Crystal record: NiB3C (P21/c)

The starting structure is that of MnB4 (P21/c), with Mn replaced by Ni, and the B on one of its sites replaced by C.

Method
VASP relaxed the atoms and the lattice in PBE, with PBE PAW potentials (B, C, Ni_pv), a 520 eV cutoff, Gaussian smearing of 0.1 eV and 5×5×6 k-points along the computed cell's own vectors. The spins are collinear and spin–orbit coupling is left out, so no moment has an orbital part. An atom's moment is the part within a sphere round it, so the atoms' moments needn't add up to the cell's.

Computing times, on virtual CPUs of a shared Intel Xeon server
Method | k-points | Work | Runs | Total CPU time
PBE (VASP) | 5×5×6 | 1 cell of 20 atoms, relaxed | 5 | 54 min
A total includes any relaxation, mostly from another method's geometry, and further runs for band edges, spin states, other properties or references, whose cells and meshes can differ.

The atoms moved far, or the cell changed much in shape, as it relaxed. So its bonds may not be those of the starting structure. The PBE formation energy is against the pure elements, each relaxed by the same method, and has no fitted corrections. In a test on known compounds, such values lay typically 0.05 eV per atom from measured enthalpies, and over 0.18 in one case of ten.

Structure
The crystal is monoclinic (P21/c). Its 20-atom cell in JSON:
{"lattice_angstrom": [[6.1345, 0.0, -0.1827], [0.0, 5.2342, 0.0], [-2.7602, 0.0, 4.9566]], "species": ["B", "B", "B", "B", "B", "B", "B", "B", "B", "B", "B", "B", "C", "C", "C", "C", "Ni", "Ni", "Ni", "Ni"], "fractional": [[0.8597, 0.7176, 0.0678], [0.1403, 0.2176, 0.4322], [0.1403, 0.2824, 0.9322], [0.8597, 0.7824, 0.5678], [0.4202, 0.7127, 0.5725], [0.5798, 0.2127, 0.9275], [0.5798, 0.2873, 0.4275], [0.4202, 0.7873, 0.0725], [0.1541, 0.9445, 0.8109], [0.8459, 0.4445, 0.6891], [0.8459, 0.0555, 0.1891], [0.1541, 0.5555, 0.3109], [0.7084, 0.8028, 0.2373], [0.2916, 0.3028, 0.2627], [0.2916, 0.1972, 0.7627], [0.7084, 0.6972, 0.7373], [0.1961, 0.9245, 0.2157], [0.8039, 0.4245, 0.2843], [0.8039, 0.0755, 0.7843], [0.1961, 0.5755, 0.7157]]}

Spin moments in μB, in the same order of atoms:
PBE: 0.00 0.00 0.00 0.00 0.00 0.00 0.00 0.00 0.00 0.00 0.00 0.00 0.00 0.00 0.00 0.00 0.00 0.00 0.00 0.00

Results
Property | Method and value
Net spin moment of the 20-atom cell | PBE gives 0.00 μB
Formation energy | PBE gives 0.178 eV/atom
Volume | PBE gives 7.83 Å³ per atom

In PBE the state given has no atom with a moment of 0.1 μB or more, and no gap or one of under 0.1 eV. Its spins started with sizes of 1.5 μB on Ni. The crystal was first relaxed from a start with parallel spins, and two other patterns of signs were then tried at that geometry. Both ended with much the same moments as the first. An order that wasn't tried may lie lower. The relaxation kept the symmetry of the atoms and their starting spins. Any distortions of under 0.02 Å were then averaged out.

As the formation energy is positive, the crystal is unstable against its elements in this method.